Relaxed structures: PtPd2NiGe4

Biaxial strain was applied to PtPd2NiGe4 in the (001) plane. Positive strain is tensile. Indices refer to the conventional cell of the ordered crystal (Pm). The atoms and the rest of the lattice relaxed, so that the only stress is the imposed one.

PtPd2NiGe4 (Pm), relaxed in PBE (VASP):
{"group": "Pm", "cell": {"a": 5.72, "b": 3.633, "c": 6.161, "beta": 90.18}, "sites": [["Ge", "1a", 0.1761, 0, 0.4032], ["Ge", "1a", 0.7019, 0, 0.0948], ["Ge", "1b", 0.306, 0.5, 0.9241], ["Ge", "1b", 0.8219, 0.5, 0.5749], ["Ni", "1b", 0.9961, 0.5, 0.1955], ["Pd", "1a", 0.5004, 0, 0.6883], ["Pd", "1b", 0.4941, 0.5, 0.3059], ["Pt", "1a", 0.0036, 0, 0.8132]]}

PtPd2NiGe4 (Pm), -0.75% biaxial strain in the (001) plane, relaxed in PBE (VASP):
{"group": "Pm", "cell": {"a": 5.676, "b": 3.606, "c": 6.218, "beta": 90.19}, "sites": [["Ge", "1a", 0.1757, 0, 0.4045], ["Ge", "1a", 0.7021, 0, 0.0934], ["Ge", "1b", 0.3069, 0.5, 0.9262], ["Ge", "1b", 0.8218, 0.5, 0.5735], ["Ni", "1b", 0.9959, 0.5, 0.1959], ["Pd", "1a", 0.5001, 0, 0.6882], ["Pd", "1b", 0.4941, 0.5, 0.3058], ["Pt", "1a", 0.0033, 0, 0.8126]]}

PtPd2NiGe4 (Pm), -1.5% biaxial strain in the (001) plane, relaxed in PBE (VASP):
{"group": "Pm", "cell": {"a": 5.633, "b": 3.579, "c": 6.276, "beta": 90.21}, "sites": [["Ge", "1a", 0.1754, 0, 0.4058], ["Ge", "1a", 0.7024, 0, 0.0919], ["Ge", "1b", 0.3077, 0.5, 0.9283], ["Ge", "1b", 0.8217, 0.5, 0.572], ["Ni", "1b", 0.9958, 0.5, 0.1963], ["Pd", "1a", 0.4998, 0, 0.6881], ["Pd", "1b", 0.4942, 0.5, 0.3056], ["Pt", "1a", 0.003, 0, 0.8119]]}

PtPd2NiGe4 (Pm), -2.25% biaxial strain in the (001) plane, relaxed in PBE (VASP):
{"group": "Pm", "cell": {"a": 5.59, "b": 3.552, "c": 6.336, "beta": 90.23}, "sites": [["Ge", "1a", 0.175, 0, 0.4072], ["Ge", "1a", 0.7027, 0, 0.0903], ["Ge", "1b", 0.3084, 0.5, 0.9304], ["Ge", "1b", 0.8217, 0.5, 0.5707], ["Ni", "1b", 0.9958, 0.5, 0.1968], ["Pd", "1a", 0.4994, 0, 0.6881], ["Pd", "1b", 0.4943, 0.5, 0.3054], ["Pt", "1a", 0.0027, 0, 0.8112]]}

PtPd2NiGe4 (Pm), -2.25% biaxial strain in the (001) plane, other dimensions held, relaxed in PBE (VASP):
{"group": "Pm", "cell": {"a": 5.59, "b": 3.552, "c": 6.161, "beta": 90.18}, "sites": [["Ge", "1a", 0.1728, 0, 0.4048], ["Ge", "1a", 0.6989, 0, 0.0927], ["Ge", "1b", 0.3111, 0.5, 0.9276], ["Ge", "1b", 0.8241, 0.5, 0.5719], ["Ni", "1b", 0.9939, 0.5, 0.1935], ["Pd", "1a", 0.5022, 0, 0.6872], ["Pd", "1b", 0.4917, 0.5, 0.3082], ["Pt", "1a", 0.0052, 0, 0.8141]]}
